Crystal record: ZnAl5 (Cmmm)

This crystal was derived from ZnGa5 (Cmmm) by replacing Ga by Al.

Method
r2SCAN: meta-GGA DFT (our DFT code), gave the structure
PBEsol: plane-wave DFT (our DFT code), relaxed for itself
SevenNet-0: machine-learned potential, relaxed for itself

Computing times, on virtual CPUs of a shared AMD EPYC server
Method | k-points | One run
r2SCAN (our DFT code) | 11×11×10 | 57 s on 1 CPU
r2SCAN (VASP) | 11×11×10 | not given
PBEsol (our DFT code) | 11×11×10 | 39 s on 1 CPU
r2SCAN+SOC (our DFT code) | 11×11×10 | 98 s on 1 CPU
HSE06 (our DFT code) | 9×9×8 | 49 s on 4 CPUs
SevenNet-0 | n/a | under 1 s on 1 CPU
One run is the wall time to compute the 6-atom cell from scratch, at fixed geometry with those k-points, plus any analysis of its bands, orbitals and charges, which differs between methods.

The density of states is a broadened average over interpolated bands, and can be 20% or more from the value at the Fermi level itself.

Structure
data_ZnAl5
_symmetry_space_group_name_H-M 'Cmmm'
_symmetry_Int_Tables_number 65
_cell_length_a 3.966
_cell_length_b 11.977
_cell_length_c 3.975
_cell_angle_alpha 90
_cell_angle_beta 90
_cell_angle_gamma 90
loop_
_atom_site_label
_atom_site_fract_x
_atom_site_fract_y
_atom_site_fract_z
Zn1 0 0 0
Al1 0 0.5 0.5
Al2 0 0.3346 0
Al3 0 0.1658 0.5

Properties
Formation energy (eV/atom): r2SCAN gives 0.022, PBEsol gives 0.013, SevenNet-0 gives 0.011
Volume per atom (Å³): r2SCAN gives 15.73, PBEsol gives 15.89, SevenNet-0 gives 16.33
Bulk modulus (GPa): PBEsol gives 83, SevenNet-0 gives 70
Density of states at E_F (states/eV per atom): r2SCAN gives 0.31, PBEsol gives 0.35
Highest phonon at Γ (cm⁻¹): PBEsol gives 314, SevenNet-0 gives 225

It has no band gap in r2SCAN, and the states at the Fermi level are mainly Al p and Al s. It has none in HSE06 either.

Stability
At 0 K, PBEsol finds no imaginary vibration at the zone centre. In r2SCAN it is unstable against its elements.